WAsI (P-6m2)

This crystal was modelled from WAsCl (P-6m2; itself made from WSe2 by substitution) by replacing Cl by I.

How was it computed?
The geometry is from PBE+D3(BJ) (GPAW, 600 eV cutoff) under symmetry constraints.

Computing times, on virtual CPUs of a shared server
Method | k-points | One run
PBE+D3(BJ) (GPAW) | 15×15×3 | 1.7 min on 2 CPUs
One run is the wall time to compute the 6-atom cell from scratch, at fixed geometry with those k-points, plus any analysis of its bands, orbitals and charges, which differs between methods.

A machine-learned potential finds that this structure, once disturbed, distorts and gains at least 188 meV per atom. The density of states is a broadened average over interpolated bands, and can be 20% or more from the value at the Fermi level itself. The formation energy's elemental references include the I2 molecule.

Where are the atoms?
data_WAsI
_symmetry_space_group_name_H-M 'P-6m2'
_symmetry_Int_Tables_number 187
_cell_length_a 3.358
_cell_length_b 3.358
_cell_length_c 12.757
_cell_angle_alpha 90
_cell_angle_beta 90
_cell_angle_gamma 120
loop_
_atom_site_label
_atom_site_fract_x
_atom_site_fract_y
_atom_site_fract_z
I1 0.6667 0.3333 0.3411
As1 0 0 0.1302
W1 0 0 0.5
W2 0.6667 0.3333 0

What is known of its stability?
In PBE+D3(BJ) it is unstable against its elements.

What does the calculation predict?
Formation energy (eV/atom): PBE+D3(BJ) gives 0.319
Volume per atom (Å³): PBE+D3(BJ) gives 20.76
Density of states at E_F (states/eV per atom): PBE+D3(BJ) gives 0.85

It has no band gap in PBE+D3(BJ), and the states at the Fermi level are mainly W d.